Relaxed structures: Sc5RuPd4

Films of Sc5RuPd4 with (110) faces were cut to different thicknesses. Each has the bulk's composition, and bare surfaces. The in-plane lattice was held at the bulk's, and all atoms relaxed.

The (110) surface of Sc5RuPd4 (P4/mmm), 4.6 Å film, relaxed in r2SCAN:
20
Lattice="16.4716 0 0 0 4.6123 0 0 0 15.2866" pbc="T T F"
Sc 0 2.306 6.473
Sc 3.331 2.306 6.458
Sc 6.736 2.306 6.495
Sc 9.735 2.306 6.495
Sc 13.141 2.306 6.458
Pd 1.692 0 6.736
Pd 4.954 0 6.711
Ru 8.236 0 6.692
Pd 11.517 0 6.711
Pd 14.78 0 6.736
Pd 1.692 2.306 8.551
Pd 4.954 2.306 8.575
Ru 8.236 2.306 8.595
Pd 11.517 2.306 8.575
Pd 14.78 2.306 8.551
Sc 0 0 8.814
Sc 3.331 0 8.828
Sc 6.736 0 8.792
Sc 9.735 0 8.792
Sc 13.141 0 8.828

The (110) surface of Sc5RuPd4 (P4/mmm), 4.6 Å film, relaxed in PBEsol:
20
Lattice="16.3379 0 0 0 4.5727 0 0 0 15.2866" pbc="T T F"
Sc 0 2.286 6.469
Sc 3.305 2.286 6.455
Sc 6.673 2.286 6.495
Sc 9.665 2.286 6.495
Sc 13.033 2.286 6.455
Pd 1.674 0 6.749
Pd 4.913 0 6.725
Ru 8.169 0 6.713
Pd 11.425 0 6.725
Pd 14.664 0 6.749
Pd 1.674 2.286 8.538
Pd 14.664 2.286 8.538
Pd 4.913 2.286 8.561
Ru 8.169 2.286 8.573
Pd 11.425 2.286 8.561
Sc 0 0 8.818
Sc 3.305 0 8.832
Sc 6.673 0 8.792
Sc 9.665 0 8.792
Sc 13.033 0 8.832

The (110) surface of Sc5RuPd4 (P4/mmm), 6.9 Å film, relaxed in r2SCAN:
30
Lattice="16.4716 0 0 0 4.6123 0 0 0 17.5731" pbc="T T F"
Sc 0 2.306 6.466
Sc 3.308 2.306 6.468
Sc 6.713 2.306 6.498
Sc 9.759 2.306 6.498
Sc 13.164 2.306 6.468
Pd 4.969 0 6.645
Pd 11.503 0 6.645
Pd 1.68 0 6.68
Ru 8.236 0 6.654
Pd 14.792 0 6.68
Sc 0 0 8.787
Sc 3.351 0 8.787
Sc 6.714 0 8.787
Sc 9.758 0 8.787
Sc 13.121 0 8.787
Pd 1.689 2.306 8.787
Pd 4.957 2.306 8.787
Ru 8.236 2.306 8.787
Pd 11.514 2.306 8.787
Pd 14.782 2.306 8.787
Pd 1.68 0 10.893
Pd 4.969 0 10.928
Ru 8.236 0 10.92
Pd 11.503 0 10.928
Pd 14.792 0 10.893
Sc 0 2.306 11.107
Sc 3.308 2.306 11.105
Sc 6.713 2.306 11.075
Sc 9.759 2.306 11.075
Sc 13.164 2.306 11.105

The (110) surface of Sc5RuPd4 (P4/mmm), 6.9 Å film, relaxed in PBEsol:
30
Lattice="16.3379 0 0 0 4.5727 0 0 0 17.5731" pbc="T T F"
Sc 0 2.286 6.482
Sc 3.287 2.286 6.481
Sc 6.658 2.286 6.51
Sc 9.68 2.286 6.51
Sc 13.051 2.286 6.481
Pd 1.665 0 6.697
Pd 4.933 0 6.66
Ru 8.169 0 6.676
Pd 11.405 0 6.66
Pd 14.673 0 6.697
Sc 0 0 8.787
Sc 3.328 0 8.787
Sc 6.656 0 8.787
Sc 9.682 0 8.787
Sc 13.01 0 8.787
Pd 1.677 2.286 8.787
Pd 4.919 2.286 8.787
Ru 8.169 2.286 8.787
Pd 11.419 2.286 8.787
Pd 14.661 2.286 8.787
Pd 1.665 0 10.877
Pd 4.933 0 10.913
Ru 8.169 0 10.897
Pd 11.405 0 10.913
Pd 14.673 0 10.877
Sc 0 2.286 11.091
Sc 3.287 2.286 11.093
Sc 6.658 2.286 11.063
Sc 9.68 2.286 11.063
Sc 13.051 2.286 11.093

The (110) surface of Sc5RuPd4 (P4/mmm), 9.1 Å film, relaxed in r2SCAN:
40
Lattice="16.4716 0 0 0 4.6123 0 0 0 19.8597" pbc="T T F"
Sc 0 2.306 6.439
Sc 3.327 2.306 6.433
Sc 13.145 2.306 6.433
Sc 6.703 2.306 6.498
Sc 9.768 2.306 6.498
Pd 1.674 0 6.699
Pd 4.961 0 6.664
Ru 8.236 0 6.685
Pd 11.51 0 6.664
Pd 14.798 0 6.699
Pd 1.685 2.306 8.73
Pd 4.957 2.306 8.733
Pd 11.515 2.306 8.733
Pd 14.787 2.306 8.73
Sc 0 0 8.792
Sc 3.346 0 8.788
Sc 6.701 0 8.791
Sc 9.771 0 8.791
Sc 13.126 0 8.788
Ru 8.236 2.306 8.768
Pd 1.685 0 11.13
Pd 4.957 0 11.126
Ru 8.236 0 11.092
Pd 11.515 0 11.126
Pd 14.787 0 11.13
Sc 0 2.306 11.068
Sc 3.346 2.306 11.072
Sc 6.701 2.306 11.069
Sc 9.771 2.306 11.069
Sc 13.126 2.306 11.072
Pd 1.674 2.306 13.161
Pd 4.961 2.306 13.195
Ru 8.236 2.306 13.175
Pd 11.51 2.306 13.195
Pd 14.798 2.306 13.161
Sc 0 0 13.421
Sc 3.327 0 13.427
Sc 6.703 0 13.361
Sc 9.768 0 13.361
Sc 13.145 0 13.427

The (110) surface of Sc5RuPd4 (P4/mmm), 9.1 Å film, relaxed in PBEsol:
40
Lattice="16.3379 0 0 0 4.5727 0 0 0 19.8597" pbc="T T F"
Sc 0 2.286 6.459
Sc 3.303 2.286 6.452
Sc 6.649 2.286 6.517
Sc 9.688 2.286 6.517
Sc 13.035 2.286 6.452
Pd 1.659 0 6.725
Pd 4.924 0 6.69
Ru 8.169 0 6.722
Pd 11.414 0 6.69
Pd 14.679 0 6.725
Pd 1.669 2.286 8.734
Pd 4.917 2.286 8.734
Pd 11.421 2.286 8.734
Pd 14.669 2.286 8.734
Sc 0 0 8.806
Sc 3.32 0 8.802
Sc 6.643 0 8.805
Sc 9.695 0 8.805
Sc 13.018 0 8.802
Ru 8.169 2.286 8.771
Pd 1.669 0 11.126
Pd 4.917 0 11.126
Ru 8.169 0 11.089
Pd 11.421 0 11.126
Pd 14.669 0 11.126
Sc 0 2.286 11.053
Sc 3.32 2.286 11.058
Sc 6.643 2.286 11.055
Sc 9.695 2.286 11.055
Sc 13.018 2.286 11.058
Pd 1.659 2.286 13.134
Ru 8.169 2.286 13.138
Pd 14.679 2.286 13.134
Pd 4.924 2.286 13.169
Pd 11.414 2.286 13.169
Sc 6.649 0 13.343
Sc 9.688 0 13.343
Sc 0 0 13.401
Sc 3.303 0 13.408
Sc 13.035 0 13.408
